Relaxed structures from a DFT study of O on P's site in GaP (F-43m)

They can include metastable forms, forms that only their symmetry keeps from distorting, and reference structures, such as a clean host or a free molecule. Many lattices were held, and may come from another functional.

A supercell with the defect (32 Ga, 1 O and 31 P atoms, charge +1), relaxed in r2SCAN:
64
Lattice="0 10.9335 0 -10.9335 0 0 0 0 10.9335" pbc="T T T"
Ga -2.743 2.709 0.002
Ga -5.497 5.426 0.003
Ga -10.911 5.475 0.002
Ga -2.694 8.23 0.003
Ga -10.726 0.093 0.094
Ga -8.294 2.525 0.094
O -9.346 1.147 1.146
P -1.396 4.13 1.348
P -6.847 9.582 1.334
P -4.113 1.368 1.367
P -6.904 4.025 1.368
P -9.567 6.848 1.367
P -4.117 6.852 1.354
P -1.29 9.638 1.368
Ga -8.294 0.093 2.526
Ga -2.743 0.001 2.71
Ga -5.479 2.738 2.739
Ga -8.202 5.475 2.71
Ga -5.486 8.219 2.735
Ga -0.006 8.211 2.739
Ga -2.772 5.504 2.757
Ga -0.229 2.961 2.962
P -6.903 1.369 4.024
P -9.568 9.638 4.024
P -1.396 1.349 4.129
P -9.548 4.13 4.129
P -4.117 4.108 4.106
P -6.842 6.834 4.088
P -1.373 6.852 4.106
P -4.099 9.576 4.088
Ga -5.497 0.002 5.427
Ga -8.203 8.23 5.427
Ga -10.91 0.001 5.476
Ga -8.202 2.709 5.476
Ga -2.772 2.756 5.506
Ga -5.483 5.475 5.477
Ga -0.024 5.504 5.506
Ga -2.743 8.215 5.477
P -9.567 1.368 6.846
P -6.841 4.089 6.832
P -4.099 6.834 6.833
P -6.826 9.561 6.812
P -1.355 9.576 6.832
P -4.117 1.355 6.85
P -1.373 4.108 6.851
P -9.554 6.852 6.85
Ga -2.694 0.002 8.231
Ga -5.486 2.734 8.22
Ga -0.006 2.738 8.212
Ga -8.203 5.426 8.231
Ga -2.743 5.475 8.216
Ga -5.462 8.194 8.196
Ga -0.002 8.218 8.22
Ga -8.184 10.916 8.182
P -6.847 1.335 9.58
P -1.29 1.369 9.637
P -9.568 4.025 9.637
P -4.099 4.089 9.575
P -6.826 6.813 9.56
P -1.355 6.834 9.575
P -9.534 9.582 9.58
P -4.079 9.561 9.56
Ga -8.184 8.181 10.918
Ga -5.449 10.916 10.918

A supercell with the defect (108 Ga, 1 O and 107 P atoms, charge +1), relaxed in r2SCAN:
216
Lattice="0 16.4002 0 -16.4002 0 0 0 0 16.4002" pbc="T T T"
Ga -8.201 2.728 0.001
Ga -10.979 5.418 0.001
Ga -5.467 5.461 0.001
Ga -8.211 8.185 0.002
Ga -2.727 8.201 0.001
Ga -16.395 10.935 0.001
Ga -5.451 10.945 0.002
Ga -2.684 13.713 0.001
Ga -5.471 16.398 -0.002
Ga -16.188 0.094 0.094
Ga -13.76 2.522 0.093
O -14.814 1.149 1.148
P -1.39 4.125 1.348
P -12.314 15.048 1.332
P -9.571 1.363 1.363
P -4.109 1.369 1.37
P -12.376 4.014 1.37
P -6.838 4.1 1.367
P -15.036 6.843 1.369
P -9.597 6.804 1.362
P -4.108 6.842 1.364
P -12.3 9.567 1.366
P -6.839 9.573 1.362
P -1.366 9.571 1.367
P -15.03 12.305 1.363
P -9.578 12.312 1.363
P -4.071 12.33 1.362
P -6.833 15.033 1.366
P -1.281 15.11 1.37
Ga -13.761 0.094 2.521
Ga -8.202 0.001 2.728
Ga -10.934 2.733 2.733
Ga -5.478 2.736 2.736
Ga -13.664 5.475 2.712
Ga -8.208 5.466 2.731
Ga -10.936 8.196 2.73
Ga -5.477 8.21 2.737
Ga -0.003 8.212 2.736
Ga -13.668 10.935 2.728
Ga -8.208 10.942 2.73
Ga -2.733 10.941 2.731
Ga -10.95 13.683 2.73
Ga -5.463 13.669 2.73
Ga 0 13.668 2.734
Ga -2.742 16.396 2.713
Ga -2.764 5.497 2.759
Ga -0.219 2.951 2.953
P -12.377 1.371 4.014
P -15.037 15.11 4.014
P -1.391 1.347 4.125
P -6.838 1.366 4.1
P -15.015 4.125 4.123
P -9.571 4.097 4.097
P -4.115 4.106 4.107
P -12.303 6.826 4.095
P -6.843 6.837 4.098
P -1.373 6.848 4.107
P -15.033 9.571 4.1
P -9.574 9.569 4.095
P -4.104 9.577 4.099
P -12.307 12.31 4.09
P -6.836 12.307 4.095
P -1.364 12.304 4.097
P -9.577 15.04 4.09
P -4.093 15.037 4.096
Ga -10.98 0.001 5.418
Ga -13.668 13.713 5.418
Ga -5.468 0.001 5.461
Ga -13.664 2.713 5.475
Ga -8.208 2.731 5.466
Ga -2.764 2.758 5.498
Ga -10.934 5.465 5.465
Ga -5.483 5.477 5.477
Ga -0.026 5.497 5.497
Ga -13.668 8.201 5.46
Ga -8.208 8.206 5.468
Ga -2.744 8.217 5.477
Ga -16.398 10.941 5.466
Ga -10.939 10.939 5.462
Ga -5.473 10.941 5.468
Ga -8.206 13.673 5.462
Ga -2.732 13.666 5.465
Ga -16.38 16.396 5.476
P -15.036 1.369 6.842
P -9.597 1.362 6.804
P -4.109 1.363 6.842
P -12.304 4.095 6.826
P -6.843 4.098 6.837
P -1.373 4.106 6.848
P -15.031 6.842 6.841
P -9.573 6.833 6.833
P -4.105 6.838 6.838
P -12.303 9.567 6.827
P -6.836 9.569 6.833
P -1.365 9.577 6.838
P -15.029 12.33 6.804
P -9.569 12.302 6.828
P -4.1 12.306 6.834
P -12.309 15.043 6.819
P -6.834 15.036 6.828
P -1.363 15.037 6.827
Ga -8.212 0.003 8.185
Ga -2.728 0.001 8.202
Ga -10.936 2.73 8.196
Ga -5.477 2.737 8.211
Ga -0.003 2.736 8.212
Ga -13.668 5.461 8.201
Ga -8.208 5.468 8.206
Ga -2.743 5.477 8.216
Ga -10.938 8.201 8.201
Ga -5.472 8.205 8.206
Ga -0.004 8.21 8.211
Ga -13.669 10.945 8.184
Ga -8.202 10.936 8.199
Ga -2.735 10.941 8.206
Ga -16.397 13.669 8.197
Ga -10.936 13.67 8.189
Ga -5.468 13.671 8.201
Ga -13.665 16.398 8.205
P -12.3 1.366 9.566
P -6.84 1.362 9.573
P -1.366 1.366 9.571
P -15.034 4.1 9.571
P -9.573 4.095 9.569
P -4.104 4.098 9.577
P -12.303 6.827 9.567
P -6.836 6.833 9.57
P -1.365 6.837 9.577
P -15.029 9.573 9.573
P -9.567 9.564 9.565
P -4.099 9.569 9.57
P -12.3 12.299 9.558
P -6.831 12.301 9.565
P -1.362 12.307 9.57
P -15.033 15.033 9.566
P -9.566 15.033 9.558
P -4.095 15.036 9.568
Ga -16.395 0.001 10.935
Ga -10.928 -0.002 10.927
Ga -5.451 0.003 10.945
Ga -13.668 2.728 10.935
Ga -8.208 2.731 10.942
Ga -2.733 2.731 10.941
Ga -16.398 5.466 10.941
Ga -10.939 5.462 10.939
Ga -5.472 5.468 10.941
Ga -13.669 8.185 10.944
Ga -8.202 8.199 10.936
Ga -2.734 8.206 10.941
Ga -16.397 10.942 10.942
Ga -10.934 10.929 10.929
Ga -5.466 10.936 10.936
Ga -13.665 13.661 10.927
Ga -8.196 13.668 10.929
Ga -2.729 13.673 10.94
P -15.03 1.363 12.304
P -9.578 1.363 12.312
P -4.07 1.362 12.33
P -12.307 4.09 12.309
P -6.836 4.095 12.307
P -1.364 4.097 12.305
P -15.029 6.804 12.33
P -9.568 6.828 12.302
P -4.1 6.833 12.306
P -12.3 9.558 12.299
P -6.831 9.564 12.301
P -1.362 9.569 12.307
P -15.03 12.312 12.312
P -9.561 12.294 12.294
P -4.094 12.302 12.302
P -12.288 15.022 12.285
P -6.825 15.033 12.299
P -1.357 15.04 12.31
Ga -13.649 16.383 13.644
Ga -8.194 -0.002 13.661
Ga -2.684 0.001 13.714
Ga -10.949 2.73 13.682
Ga -5.463 2.73 13.669
Ga 0 2.733 13.668
Ga -13.668 5.418 13.713
Ga -8.206 5.462 13.672
Ga -2.731 5.465 13.667
Ga -16.396 8.196 13.669
Ga -10.936 8.189 13.669
Ga -5.467 8.201 13.672
Ga -13.665 10.927 13.661
Ga -8.196 10.929 13.667
Ga -2.729 10.939 13.673
Ga -16.397 13.683 13.683
Ga -10.925 13.658 13.658
Ga -5.456 13.67 13.67
P -12.314 1.332 15.048
P -6.833 1.366 15.033
P -9.576 4.09 15.04
P -4.092 4.095 15.037
P -12.309 6.82 15.042
P -6.834 6.827 15.037
P -1.362 6.826 15.037
P -15.033 9.567 15.033
P -9.566 9.558 15.033
P -4.094 9.567 15.037
P -12.288 12.285 15.021
P -6.825 12.299 15.033
P -1.357 12.31 15.04
P -14.999 15.048 15.048
P -9.552 15.022 15.021
P -4.086 15.043 15.043
P -1.28 1.371 15.11
P -15.037 4.014 15.11
Ga -2.741 2.713 16.397
Ga -16.379 5.475 16.397
Ga -13.665 8.205 16.398
Ga -10.928 10.927 16.398
Ga -13.649 13.645 16.382
Ga -8.193 13.661 16.398
Ga -10.911 16.383 16.382

A supercell with the defect (32 Ga, 1 O and 31 P atoms, charge +1), relaxed in HSE06 with r2SCAN's correction to the forces for the k-mesh:
64
Lattice="0 10.9251 0 -10.9251 0 0 0 0 10.9251" pbc="T T T"
Ga -2.741 2.706 0.002
Ga -5.494 5.421 0.004
Ga -10.9 5.47 0.002
Ga -2.69 8.224 0.004
Ga -10.712 0.088 0.089
Ga -8.283 2.516 0.089
O -9.319 1.125 1.125
P -1.402 4.133 1.347
P -6.838 9.57 1.331
P -4.112 1.367 1.367
P -6.9 4.02 1.365
P -9.56 6.843 1.367
P -4.116 6.848 1.351
P -1.287 9.632 1.365
Ga -8.283 0.088 2.518
Ga -2.74 0.002 2.706
Ga -5.476 2.737 2.738
Ga -8.196 5.47 2.707
Ga -5.481 8.212 2.733
Ga -0.006 8.206 2.738
Ga -2.775 5.505 2.755
Ga -0.257 2.987 2.988
P -6.9 1.366 4.019
P -9.559 9.632 4.019
P -1.401 1.348 4.133
P -9.541 4.134 4.133
P -4.115 4.105 4.104
P -6.837 6.828 4.085
P -1.373 6.848 4.104
P -4.096 9.57 4.085
Ga -5.493 0.003 5.422
Ga -8.198 8.224 5.422
Ga -10.9 0.002 5.471
Ga -8.196 2.706 5.472
Ga -2.775 2.753 5.506
Ga -5.479 5.472 5.472
Ga -0.023 5.505 5.506
Ga -2.741 8.21 5.473
P -9.56 1.367 6.843
P -4.116 1.353 6.847
P -6.837 4.086 6.827
P -1.373 4.105 6.847
P -9.545 6.848 6.847
P -4.096 6.829 6.828
P -6.82 9.552 6.804
P -1.353 9.57 6.827
Ga -2.69 0.003 8.225
Ga -5.481 2.732 8.213
Ga -0.007 2.737 8.207
Ga -8.198 5.421 8.225
Ga -2.741 5.472 8.211
Ga -5.458 8.188 8.189
Ga -0.002 8.212 8.212
Ga -8.176 10.907 8.174
P -6.838 1.332 9.569
P -1.288 1.366 9.631
P -9.559 4.02 9.631
P -4.096 4.086 9.568
P -6.82 6.805 9.551
P -1.353 6.828 9.569
P -9.525 9.57 9.569
P -4.073 9.552 9.551
Ga -8.176 8.173 10.908
Ga -5.443 10.907 10.907

A supercell with the defect (32 Ga, 1 O and 31 P atoms, charge +1), relaxed in PBEsol with r2SCAN's correction to the forces for the k-mesh:
64
Lattice="0 10.9486 0 -10.9486 0 0 0 0 10.9486" pbc="T T T"
Ga -2.747 2.712 0
Ga -5.505 5.434 0.004
Ga -10.925 5.483 0.001
Ga -2.697 8.241 0.004
Ga -10.744 0.099 0.1
Ga -8.311 2.532 0.1
O -9.382 1.174 1.171
P -1.396 4.135 1.345
P -6.859 9.598 1.337
P -4.12 1.371 1.369
P -6.912 4.031 1.368
P -9.581 6.859 1.369
P -4.123 6.862 1.354
P -1.293 9.651 1.368
Ga -8.311 0.099 2.533
Ga -5.486 2.743 2.744
Ga -8.212 5.483 2.713
Ga -5.496 8.231 2.74
Ga -0.007 8.221 2.744
Ga -2.748 10.947 2.714
Ga -2.772 5.508 2.759
Ga -0.208 2.942 2.945
P -6.912 1.369 4.03
P -9.579 9.651 4.03
P -1.397 1.344 4.134
P -9.556 4.135 4.133
P -4.121 4.113 4.111
P -6.85 6.843 4.094
P -1.374 6.859 4.112
P -4.105 9.588 4.095
Ga -5.506 0.003 5.435
Ga -8.215 8.241 5.434
Ga -8.212 2.712 5.484
Ga -2.772 2.758 5.509
Ga -5.489 5.482 5.484
Ga -0.021 5.508 5.509
Ga -2.747 8.224 5.484
Ga -10.925 10.947 5.485
P -6.85 4.096 6.842
P -4.105 6.843 6.842
P -6.835 9.574 6.822
P -1.358 9.588 6.842
P -9.581 1.371 6.857
P -4.123 1.355 6.86
P -1.374 4.113 6.858
P -9.566 6.862 6.86
Ga -2.697 0.003 8.243
Ga -5.495 2.738 8.232
Ga -0.007 2.743 8.223
Ga -8.215 5.434 8.242
Ga -2.746 5.482 8.226
Ga -5.47 8.206 8.208
Ga -0.002 8.231 8.233
Ga -8.196 10.932 8.194
P -6.86 1.338 9.597
P -1.293 1.369 9.65
P -9.579 4.032 9.649
P -4.104 4.096 9.587
P -6.835 6.823 9.572
P -1.357 6.843 9.587
P -9.549 9.598 9.597
P -4.084 9.574 9.573
Ga -8.196 8.193 10.933
Ga -5.457 10.932 10.933
